Relaxed structures: VMn2Al5

In VMn2Al5, one Mn atom in 8 was replaced by Fe, Cd or Re. All runs used one cell of 32 atoms, in which the atoms and the lattice relaxed.

Fe substituting for Mn in VMn2Al5 (I4/mmm), 1 in 8, spin-polarized, relaxed in PBEsol:
32
Lattice="0.0002 -7.609 -0.0001 7.609 -0.0002 -0.0001 1.9022 -1.9022 7.4906" pbc="T T T"
Al 5.71 -5.704 0.005
Al 1.9 -1.905 0.005
Al 5.709 -1.905 0.011
V 3.806 -0.001 0.004
Al 1.896 -7.609 2.035
Al 5.713 -7.608 2.034
Al 3.805 -5.701 2.035
Al 7.609 -5.691 2.038
Al 1.886 -3.805 2.038
Al 5.723 -3.806 2.037
Al 3.803 -1.908 2.035
Al 7.61 -1.919 2.037
Mn 3.806 -7.611 3.693
Mn 7.608 -7.611 3.698
Mn 3.806 -3.803 3.698
Fe 7.607 -3.803 3.744
Mn 1.891 -5.695 3.79
Mn 5.718 -5.695 3.788
Mn 1.891 -1.914 3.788
Mn 5.718 -1.914 3.784
Al 1.902 -7.611 5.447
Al 5.707 -7.61 5.449
Al 3.807 -5.706 5.447
Al 3.805 -1.903 5.449
Al 7.607 -5.706 5.46
Al 1.901 -3.802 5.46
Al 5.707 -3.804 5.463
Al 7.608 -1.903 5.463
Al 3.802 -7.607 7.488
V 1.901 -5.705 7.461
V 5.708 -5.706 7.481
V 1.901 -1.903 7.481

Fe substituting for Mn in VMn2Al5 (I4/mmm), 1 in 8, spin-polarized, relaxed in r2SCAN (doubtful):
32
Lattice="0 -7.6788 -0.0002 7.6788 0 -0.0002 1.9195 -1.9195 7.5944" pbc="T T T"
Al 5.762 -5.756 0.005
Al 1.917 -1.922 0.005
Al 5.762 -1.922 0.014
V 3.842 -0.002 0.004
Al 1.916 -7.678 2.013
Al 5.763 -7.677 2.015
Al 3.839 -5.755 2.013
Al 7.68 -5.743 2.01
Al 1.904 -3.84 2.011
Al 5.775 -3.841 2.012
Al 3.838 -1.923 2.015
Al 7.68 -1.935 2.012
Mn 3.839 -7.679 3.741
Mn 7.678 -7.679 3.74
Mn 3.839 -3.839 3.74
Mn 1.902 -5.741 3.847
Mn 5.777 -5.741 3.845
Fe 7.678 -3.839 3.796
Mn 1.902 -1.938 3.846
Mn 5.777 -1.938 3.843
Al 1.92 -7.68 5.57
Al 5.758 -7.679 5.572
Al 3.841 -5.759 5.57
Al 7.677 -5.756 5.59
Al 1.917 -3.838 5.59
Al 5.761 -3.839 5.592
Al 3.84 -1.919 5.573
Al 7.678 -1.921 5.592
Al 3.837 -7.676 7.587
V 1.917 -5.756 7.565
V 5.761 -5.757 7.587
V 1.917 -1.922 7.588

Cd substituting for Mn in VMn2Al5 (I4/mmm), 1 in 8, spin-polarized, relaxed in PBEsol:
32
Lattice="0.0007 -7.6643 -0.0004 7.6643 -0.0007 -0.0004 1.9158 -1.9158 7.573" pbc="T T T"
Al 5.741 -5.754 0.037
Al 1.922 -1.909 0.038
V 3.837 -0.005 0.004
Al 7.67 -5.797 1.976
Al 1.965 -3.838 1.977
Al 5.7 -3.825 1.976
Al 7.657 -1.868 1.976
Al 1.916 -7.662 2.062
Al 5.749 -7.67 2.061
Al 3.83 -5.748 2.062
Al 3.837 -1.916 2.061
Mn 3.834 -7.665 3.739
Mn 7.663 -7.666 3.748
Mn 3.834 -3.831 3.749
Mn 1.919 -5.751 3.844
Mn 5.745 -5.752 3.84
Cd 7.665 -3.833 3.825
Mn 1.919 -1.913 3.84
Mn 5.745 -1.914 3.835
Al 1.935 -7.665 5.503
Al 5.73 -7.667 5.504
Al 3.834 -5.766 5.503
Al 3.835 -1.898 5.504
Al 7.663 -5.865 5.592
Al 2.033 -3.831 5.593
Al 5.633 -3.828 5.593
Al 7.659 -1.801 5.593
V 1.915 -5.747 7.523
V 5.75 -5.745 7.536
Al 7.659 -3.827 7.541
V 1.912 -1.917 7.536
Al 3.839 -7.671 7.558

Cd substituting for Mn in VMn2Al5 (I4/mmm), 1 in 8, spin-polarized, relaxed in r2SCAN (doubtful):
32
Lattice="0.0012 -7.7387 0.0002 7.7387 -0.0012 0.0002 1.9352 -1.9352 7.6899" pbc="T T T"
V 3.873 -7.742 0.013
Al 5.8 -5.809 0.035
Al 1.939 -1.93 0.034
Al 1.935 -7.735 2.037
Al 5.805 -7.744 2.039
Al 3.866 -5.804 2.037
Al 7.746 -5.839 1.966
Al 1.97 -3.876 1.966
Al 5.77 -3.864 1.967
Al 3.874 -1.936 2.039
Al 7.733 -1.902 1.967
Mn 3.87 -7.739 3.793
Mn 7.74 -7.741 3.797
Mn 3.871 -3.87 3.797
Mn 1.945 -5.814 3.897
Mn 5.796 -5.813 3.89
Cd 7.739 -3.871 3.889
Mn 1.944 -1.926 3.89
Mn 5.796 -1.927 3.886
Al 1.954 -7.741 5.643
Al 5.787 -7.743 5.644
Al 3.872 -5.823 5.643
Al 3.873 -1.917 5.644
Al 7.737 -5.898 5.724
Al 2.028 -3.867 5.723
Al 5.714 -3.865 5.727
Al 7.734 -1.845 5.727
V 1.934 -5.803 7.645
Al 3.875 -7.744 7.68
V 5.808 -5.803 7.665
Al 7.735 -3.866 7.665
V 1.933 -1.938 7.665

Re substituting for Mn in VMn2Al5 (I4/mmm), 1 in 8, spin-polarized, relaxed in PBEsol:
32
Lattice="0.0003 -7.6468 -0.0004 7.6468 -0.0003 -0.0004 1.9114 -1.9114 7.5342" pbc="T T T"
V 0.003 -7.645 0.01
V 3.821 -7.644 -0.001
Al 5.731 -5.74 0.002
V 0.002 -3.825 0.008
V 3.821 -3.826 0.01
Al 1.916 -1.908 0.002
Al 1.922 -7.647 2.042
Al 5.724 -7.647 2.041
Al 7.647 -5.762 2.015
Al 3.824 -5.746 2.042
Al 1.939 -3.823 2.015
Al 5.708 -3.823 2.014
Al 3.824 -1.901 2.042
Al 7.647 -1.885 2.014
Mn 3.823 -7.646 3.731
Mn 7.647 -7.647 3.721
Mn 3.823 -3.824 3.722
Re 7.647 -3.824 3.708
Mn 1.938 -5.761 3.807
Mn 5.709 -5.761 3.805
Mn 1.937 -1.886 3.806
Mn 5.709 -1.886 3.808
Al 1.914 -7.646 5.5
Al 5.733 -7.645 5.499
Al 3.823 -5.737 5.5
Al 7.647 -5.739 5.51
Al 1.915 -3.824 5.511
Al 5.731 -3.824 5.51
Al 3.822 -1.909 5.499
Al 7.648 -1.908 5.51
Al 3.827 -7.651 7.531
Al 7.642 -3.819 7.53

Re substituting for Mn in VMn2Al5 (I4/mmm), 1 in 8, spin-polarized, relaxed in r2SCAN (doubtful):
32
Lattice="0 -7.7073 -0.0005 7.7073 0 -0.0005 1.9263 -1.9263 7.6187" pbc="T T T"
Al 1.928 -5.782 0
Al 5.78 -5.781 0
V 3.857 -3.85 0.007
V 7.703 -3.849 0.017
Al 1.927 -1.926 0.001
Al 5.779 -1.926 0.015
V 3.859 -0.005 0
V 7.703 -0.004 0.007
Al 1.936 -7.708 2.013
Al 5.771 -7.707 2.015
Al 3.854 -5.79 2.013
Al 7.707 -5.798 2.001
Al 1.945 -3.854 2.002
Al 5.762 -3.854 2.006
Al 3.853 -1.917 2.015
Al 7.708 -1.908 2.006
Re 7.709 -3.855 3.73
Mn 3.853 -7.707 3.763
Mn 7.708 -7.705 3.756
Mn 1.953 -5.806 3.85
Mn 3.851 -3.854 3.757
Mn 5.754 -5.806 3.852
Mn 1.952 -1.901 3.852
Mn 5.754 -1.9 3.856
Al 1.927 -7.706 5.614
Al 5.78 -7.705 5.612
Al 3.852 -5.78 5.614
Al 7.71 -5.764 5.607
Al 1.91 -3.856 5.607
Al 5.796 -3.855 5.604
Al 3.852 -1.926 5.613
Al 7.709 -1.942 5.604
